Relaxed structures: W2SSe3

One point defect at a time was put into W2SSe3: Se-on-S antisite; Se vacancy (site 1 of 3); Se-on-W antisite (site 1 of 3). The perfect cell has 36 atoms. Its lattice was held, and the atoms relaxed.

W2SSe3 (P-6m2), relaxed in r2SCAN+D3(BJ) (VASP):
{"group": "P-6m2", "cell": {"a": 3.264, "c": 25.825}, "sites": [["S", "2i", "2/3", "1/3", 0.0593], ["Se", "2h", "1/3", "2/3", 0.1808], ["Se", "2h", "1/3", "2/3", 0.3107], ["Se", "2i", "2/3", "1/3", 0.435], ["W", "1c", "1/3", "2/3", 0], ["W", "1d", "1/3", "2/3", 0.5], ["W", "2i", "2/3", "1/3", 0.2457]]}

W2SSe3 (P-6m2), relaxed in PBE+D3(BJ) (GPAW):
{"group": "P-6m2", "cell": {"a": 3.244, "c": 25.233}, "sites": [["S", "2h", "1/3", "2/3", 0.0612], ["Se", "2h", "1/3", "2/3", 0.4327], ["Se", "2i", "2/3", "1/3", 0.1786], ["Se", "2i", "2/3", "1/3", 0.3132], ["W", "1e", "2/3", "1/3", 0], ["W", "1f", "2/3", "1/3", 0.5], ["W", "2h", "1/3", "2/3", 0.2459]]}

A neutral Se-on-S antisite in W2SSe3 (P-6m2), 36-atom cell, relaxed in r2SCAN+D3(BJ) (VASP):
{"group": "P31m", "cell": {"a": 5.654, "c": 25.825}, "sites": [["S", "1a", 0, 0, 0.9403], ["S", "2b", "1/3", "2/3", 0.0576], ["S", "2b", "1/3", "2/3", 0.9387], ["Se", "1a", 0, 0, 0.0635], ["Se", "1a", 0, 0, 0.4354], ["Se", "1a", 0, 0, 0.5653], ["Se", "2b", "1/3", "2/3", 0.4354], ["Se", "2b", "1/3", "2/3", 0.5653], ["Se", "3c", 0, 0.666, 0.1819], ["Se", "3c", 0, 0.6666, 0.6888], ["Se", "3c", 0, 0.6668, 0.8187], ["Se", "3c", 0, 0.6669, 0.3118], ["W", "1a", 0, 0, 0.2467], ["W", "1a", 0, 0, 0.7538], ["W", "2b", "1/3", "2/3", 0.2469], ["W", "2b", "1/3", "2/3", 0.7538], ["W", "3c", 0, 0.6624, 0.9983], ["W", "3c", 0, "2/3", 0.5003]]}

A neutral Se-on-S antisite in W2SSe3 (P-6m2), 36-atom cell, relaxed in PBE+D3(BJ) (GPAW):
{"group": "P31m", "cell": {"a": 5.619, "c": 25.233}, "sites": [["S", "1a", 0, 0, 0.9384], ["S", "2b", "1/3", "2/3", 0.0597], ["S", "2b", "1/3", "2/3", 0.9369], ["Se", "1a", 0, 0, 0.0658], ["Se", "1a", 0, 0, 0.433], ["Se", "1a", 0, 0, 0.5676], ["Se", "2b", "1/3", "2/3", 0.433], ["Se", "2b", "1/3", "2/3", 0.5676], ["Se", "3c", 0, 0.6657, 0.1797], ["Se", "3c", 0, 0.6666, 0.6863], ["Se", "3c", 0, 0.6668, 0.8208], ["Se", "3c", 0, 0.667, 0.3143], ["W", "1a", 0, 0, 0.2468], ["W", "1a", 0, 0, 0.7535], ["W", "2b", "1/3", "2/3", 0.2471], ["W", "2b", "1/3", "2/3", 0.7536], ["W", "3c", 0, 0.6627, 0.9984], ["W", "3c", 0, 0.6667, 0.5003]]}

A neutral Se vacancy (site 1 of 3) in W2SSe3 (P-6m2), 36-atom cell, relaxed in r2SCAN+D3(BJ) (VASP):
{"group": "P31m", "cell": {"a": 5.654, "c": 25.825}, "sites": [["S", "3c", 0, 0.3333, 0.9407], ["S", "3c", 0, 0.3335, 0.0593], ["Se", "1a", 0, 0, 0.1797], ["Se", "1a", 0, 0, 0.6888], ["Se", "1a", 0, 0, 0.8188], ["Se", "2b", "1/3", "2/3", 0.1835], ["Se", "2b", "1/3", "2/3", 0.3113], ["Se", "2b", "1/3", "2/3", 0.6888], ["Se", "2b", "1/3", "2/3", 0.8188], ["Se", "3c", 0, 0.3327, 0.4342], ["Se", "3c", 0, 0.3335, 0.5642], ["W", "1a", 0, 0, 0], ["W", "1a", 0, 0, 0.4993], ["W", "2b", "1/3", "2/3", 0.4992], ["W", "2b", "1/3", "2/3", 0], ["W", "3c", 0, 0.3166, 0.2469], ["W", "3c", 0, 0.3333, 0.7538]]}

A neutral Se vacancy (site 1 of 3) in W2SSe3 (P-6m2), 36-atom cell, relaxed in PBE+D3(BJ) (GPAW):
{"group": "P31m", "cell": {"a": 5.619, "c": 25.233}, "sites": [["S", "3c", 0, 0.3333, 0.9386], ["S", "3c", 0, 0.3335, 0.0611], ["Se", "1a", 0, 0, 0.1774], ["Se", "1a", 0, 0, 0.6865], ["Se", "1a", 0, 0, 0.8211], ["Se", "2b", "1/3", "2/3", 0.1811], ["Se", "2b", "1/3", "2/3", 0.3135], ["Se", "2b", "1/3", "2/3", 0.6865], ["Se", "2b", "1/3", "2/3", 0.8211], ["Se", "3c", 0, 0.3325, 0.4323], ["Se", "3c", 0, 0.3336, 0.567], ["W", "1a", 0, 0, 0.4998], ["W", "1a", 0, 0, 0.9999], ["W", "2b", "1/3", "2/3", 0.4996], ["W", "2b", "1/3", "2/3", 0.9998], ["W", "3c", 0, 0.3179, 0.2468], ["W", "3c", 0, 0.3333, 0.7538]]}

A neutral Se-on-W antisite (site 1 of 3) in W2SSe3 (P-6m2), 36-atom cell, relaxed in r2SCAN+D3(BJ) (VASP):
36
Lattice="0 5.6541 0 -4.8966 -2.8271 0 0 0 25.8249" pbc="T T T"
S -3.253 -1.875 1.519
S -4.885 0.953 1.517
S -1.62 0.952 1.517
Se -1.574 -0.905 4.594
Se -3.202 1.726 4.621
Se -0.109 2.022 4.621
Se -3.818 -2.202 6.343
W -1.58 0.865 6.35
W -0.043 3.858 6.35
Se -1.572 -0.905 8.107
Se -3.201 1.73 8.075
Se -0.105 2.021 8.075
Se -3.251 -1.874 11.24
Se -4.882 0.954 11.243
Se -1.618 0.953 11.243
W -4.882 -0.931 12.921
W -1.618 -0.931 12.919
W -3.25 1.896 12.921
Se -3.25 -1.873 14.598
Se -4.883 0.954 14.598
Se -1.618 0.953 14.598
Se -4.886 -0.933 17.798
Se -1.622 -0.933 17.798
Se -3.254 1.894 17.798
W -3.254 -1.876 19.476
W -4.887 0.951 19.476
W -1.622 0.951 19.476
Se -4.887 -0.933 21.153
Se -1.622 -0.933 21.153
Se -3.254 1.894 21.153
S -3.253 -1.875 24.283
S -4.885 0.952 24.283
S -1.621 0.952 24.283
W -4.885 -0.933 25.812
W -1.621 -0.933 25.813
W -3.253 1.895 25.812

A neutral Se-on-W antisite (site 1 of 3) in W2SSe3 (P-6m2), 36-atom cell, relaxed in PBE+D3(BJ) (GPAW):
36
Lattice="0 5.6189 0 -4.8661 -2.8095 0 0 0 25.2327" pbc="T T T"
S -3.235 -1.865 1.525
S -4.858 0.947 1.524
S -1.611 0.943 1.524
Se -1.579 -0.909 4.436
Se -3.181 1.721 4.453
Se -0.102 2.008 4.453
Se -3.768 -2.173 6.201
W -1.569 0.856 6.211
W -0.046 3.837 6.211
Se -1.579 -0.908 7.985
Se -3.18 1.728 7.964
Se -0.096 2.006 7.964
Se -3.231 -1.862 10.932
Se -4.853 0.949 10.934
Se -1.607 0.946 10.934
W -4.852 -0.926 12.632
W -1.608 -0.926 12.63
W -3.23 1.884 12.632
Se -3.23 -1.862 14.33
Se -4.853 0.947 14.329
Se -1.608 0.947 14.329
Se -4.855 -0.927 17.327
Se -1.611 -0.927 17.327
Se -3.233 1.883 17.327
W -3.233 -1.863 19.025
W -4.855 0.946 19.025
W -1.611 0.946 19.025
Se -4.855 -0.927 20.722
Se -1.611 -0.927 20.722
Se -3.233 1.883 20.722
S -3.235 -1.865 23.668
S -4.856 0.945 23.668
S -1.612 0.946 23.668
W -4.856 -0.928 25.212
W -1.613 -0.928 25.212
W -3.234 1.882 25.212
